Relaxed structures: Al5B2N5P2

In Al5B2N5P2, every Al atom was replaced by Ga or In. Each began in the structure of Al5B2N5P2, and the atoms and the lattice relaxed within its symmetry.

Al5B2N5P2 (R3m), unstable to distortion according to a learned potential, relaxed in r2SCAN+rVV10 (VASP):
{"group": "R3m", "cell": {"a": 2.977, "c": 57.29}, "sites": [["Al", "3a", 0, 0, 0.0963], ["Al", "3a", 0, 0, 0.3414], ["Al", "3a", 0, 0, 0.6341], ["Al", "3a", 0, 0, 0.8087], ["Al", "3a", 0, 0, 0.927], ["B", "3a", 0, 0, 0.2236], ["B", "3a", 0, 0, 0.5126], ["N", "3a", 0, 0, 0.1331], ["N", "3a", 0, 0, 0.2793], ["N", "3a", 0, 0, 0.4231], ["N", "3a", 0, 0, 0.5718], ["N", "3a", 0, 0, 0.9863], ["P", "3a", 0, 0, 0.706], ["P", "3a", 0, 0, 0.8568]]}

Al5B2N5P2 (R3m), unstable to distortion according to a learned potential, relaxed in rev-vdW-DF2 (VASP):
{"group": "R3m", "cell": {"a": 2.987, "c": 57.024}, "sites": [["Al", "3a", 0, 0, 0.0957], ["Al", "3a", 0, 0, 0.3426], ["Al", "3a", 0, 0, 0.6348], ["Al", "3a", 0, 0, 0.8086], ["Al", "3a", 0, 0, 0.9272], ["B", "3a", 0, 0, 0.2233], ["B", "3a", 0, 0, 0.5118], ["N", "3a", 0, 0, 0.1321], ["N", "3a", 0, 0, 0.2795], ["N", "3a", 0, 0, 0.4215], ["N", "3a", 0, 0, 0.5713], ["N", "3a", 0, 0, 0.9871], ["P", "3a", 0, 0, 0.7079], ["P", "3a", 0, 0, 0.8567]]}

Ga5B2N5P2 (R3m), unstable to distortion according to a learned potential, relaxed in rev-vdW-DF2 (VASP) (doubtful: the result may have an error that comes from the set-up or the analysis):
{"group": "R3m", "cell": {"a": 3.038, "c": 59.751}, "sites": [["B", "3a", 0, 0, 0.2271], ["B", "3a", 0, 0, 0.5256], ["Ga", "3a", 0, 0, 0.0936], ["Ga", "3a", 0, 0, 0.3463], ["Ga", "3a", 0, 0, 0.638], ["Ga", "3a", 0, 0, 0.8056], ["Ga", "3a", 0, 0, 0.9295], ["N", "3a", 0, 0, 0.1273], ["N", "3a", 0, 0, 0.2861], ["N", "3a", 0, 0, 0.4164], ["N", "3a", 0, 0, 0.5519], ["N", "3a", 0, 0, 0.9939], ["P", "3a", 0, 0, 0.7128], ["P", "3a", 0, 0, 0.8459]]}

In5B2N5P2 (R3m), unstable to distortion according to a learned potential, relaxed in rev-vdW-DF2 (VASP) (doubtful: the result may have an error that comes from the set-up or the analysis):
{"group": "R3m", "cell": {"a": 3.151, "c": 70.586}, "sites": [["B", "3a", 0, 0, 0.2271], ["B", "3a", 0, 0, 0.5307], ["In", "3a", 0, 0, 0.1058], ["In", "3a", 0, 0, 0.3392], ["In", "3a", 0, 0, 0.6323], ["In", "3a", 0, 0, 0.8177], ["In", "3a", 0, 0, 0.9255], ["N", "3a", 0, 0, 0.1368], ["N", "3a", 0, 0, 0.2782], ["N", "3a", 0, 0, 0.3965], ["N", "3a", 0, 0, 0.5531], ["N", "3a", 0, 0, 0.9841], ["P", "3a", 0, 0, 0.7191], ["P", "3a", 0, 0, 0.854]]}

Ga5B2N5P2 (R3m), held on the lattice of Al5B2N5P2, relaxed in r2SCAN+rVV10 (VASP):
{"group": "R3m", "cell": {"a": 2.976, "c": 57.296}, "sites": [["B", "3a", 0, 0, 0.4891], ["B", "3a", 0, 0, 0.7761], ["Ga", "3a", 0, 0, 0.0713], ["Ga", "3a", 0, 0, 0.1914], ["Ga", "3a", 0, 0, 0.3622], ["Ga", "3a", 0, 0, 0.6529], ["Ga", "3a", 0, 0, 0.9049], ["N", "3a", 0, 0, 0.0112], ["N", "3a", 0, 0, 0.4336], ["N", "3a", 0, 0, 0.5823], ["N", "3a", 0, 0, 0.7207], ["N", "3a", 0, 0, 0.8699], ["P", "3a", 0, 0, 0.1458], ["P", "3a", 0, 0, 0.2886]]}

Ga5B2N5P2 (R3m), held on the lattice of Al5B2N5P2, relaxed in rev-vdW-DF2 (VASP):
{"group": "R3m", "cell": {"a": 2.987, "c": 57.026}, "sites": [["B", "3a", 0, 0, 0.2244], ["B", "3a", 0, 0, 0.5096], ["Ga", "3a", 0, 0, 0.0944], ["Ga", "3a", 0, 0, 0.3487], ["Ga", "3a", 0, 0, 0.6391], ["Ga", "3a", 0, 0, 0.8079], ["Ga", "3a", 0, 0, 0.9297], ["N", "3a", 0, 0, 0.129], ["N", "3a", 0, 0, 0.2802], ["N", "3a", 0, 0, 0.4162], ["N", "3a", 0, 0, 0.564], ["N", "3a", 0, 0, 0.99], ["P", "3a", 0, 0, 0.7138], ["P", "3a", 0, 0, 0.8529]]}
